Relaxed structures: MnN

In MnN, one N atom in 16 was replaced by Cl, Se or Br. All runs used one cell of 32 atoms, in which the atoms and the lattice relaxed.

MnN (Fm-3m), spin-polarized, not the ground state, relaxed in PBEsol:
{"group": "Fm-3m", "cell": {"a": 4.039}, "sites": [["Mn", "4a", 0, 0, 0], ["N", "4b", 0, 0, 0.5]]}

Cl substituting for N in MnN (Fm-3m), 1 in 16, spin-polarized, not the ground state, relaxed in PBEsol:
{"group": "Im-3m", "cell": {"a": 8.204}, "sites": [["Cl", "2a", 0, 0, 0], ["Mn", "8c", 0.25, 0.25, 0.25], ["Mn", "12d", 0, 0.25, 0.5], ["Mn", "12e", 0, 0, 0.2771], ["N", "6b", 0, 0, 0.5], ["N", "24h", 0, 0.2501, 0.2501]]}

Se substituting for N in MnN (Fm-3m), 1 in 16, spin-polarized, not the ground state, relaxed in PBEsol:
32
Lattice="-4.1194 -4.1198 -4.1187 -4.1192 4.1199 4.1184 -4.1194 4.1195 -4.1183" pbc="T T T"
Mn -6.193 -0.223 -6.168
Mn -8.477 2.066 -6.169
Se -6.19 2.063 -6.166
N -4.143 -2.055 -4.119
N -6.192 -0.006 -4.097
Mn -4.133 0.006 -4.108
N -8.263 2.065 -4.098
N -4.122 2.065 -4.098
N -10.312 4.114 -4.118
Mn -8.252 4.125 -4.107
N -6.193 4.136 -4.098
Mn -4.133 4.124 -4.108
Mn -6.194 2.062 -3.88
N -8.241 0.016 -2.049
Mn -6.192 0.003 -2.048
N -4.144 0.016 -2.048
Mn -2.076 0.231 -2.046
Mn -8.252 2.064 -2.049
N -6.191 2.065 -2.048
Mn -4.132 2.065 -2.048
N -2.073 2.064 -2.049
N -8.242 4.113 -2.049
Mn -6.193 4.125 -2.048
N -4.144 4.114 -2.049
N -6.191 6.184 -2.048
Mn -6.195 2.065 -0.216
N -4.122 2.065 0
Mn -2.072 2.065 0.012
N -6.194 4.135 0.001
Mn -4.133 4.124 0.011
Mn -6.192 6.184 0.011
Mn -3.904 2.068 2.068

Br substituting for N in MnN (Fm-3m), 1 in 16, spin-polarized, not the ground state, relaxed in PBEsol:
{"group": "Im-3m", "cell": {"a": 8.253}, "sites": [["Br", "2a", 0, 0, 0], ["Mn", "8c", 0.25, 0.25, 0.25], ["Mn", "12d", 0, 0.25, 0.5], ["Mn", "12e", 0, 0, 0.2817], ["N", "6b", 0, 0, 0.5], ["N", "24h", 0, 0.2506, 0.2506]]}
